Relaxed structures: ZrN

The outermost plane of Zr on both faces of a (10-10) film of ZrN was replaced by Hf, Ta or W. The film has 12 atoms in its cell. They relaxed, at the in-plane lattice that an earlier step gave it.

A (10-10) film of ZrN, about 8 Å thick, with Hf for the outermost Zr, relaxed in PBE (Quantum ESPRESSO):
12
Lattice="3.1912 0 0 0 5.4958 0 0 0 19.9135" pbc="T T F"
Hf 0 1.374 6.526
N 1.596 0.012 7.149
N 1.596 2.736 7.149
Zr 0 4.122 8
Zr 1.596 1.374 9.085
N 0 0 9.957
N 0 2.748 9.957
Zr 1.596 4.122 10.828
Zr 0 1.374 11.913
N 1.596 2.76 12.765
N 1.596 5.484 12.765
Hf 0 4.122 13.387

A (10-10) film of ZrN, about 8 Å thick, with W for the outermost Zr, relaxed in PBE (Quantum ESPRESSO):
12
Lattice="3.1912 0 0 0 5.4958 0 0 0 19.9135" pbc="T T F"
W 0 1.374 6.725
N 1.596 0.056 7.139
N 1.596 2.692 7.139
Zr 0 4.122 7.887
Zr 1.596 1.374 9.141
N 0 0 9.957
N 0 2.748 9.957
Zr 1.596 4.122 10.772
Zr 0 1.374 12.026
N 1.596 2.804 12.775
N 1.596 5.44 12.775
W 0 4.122 13.189
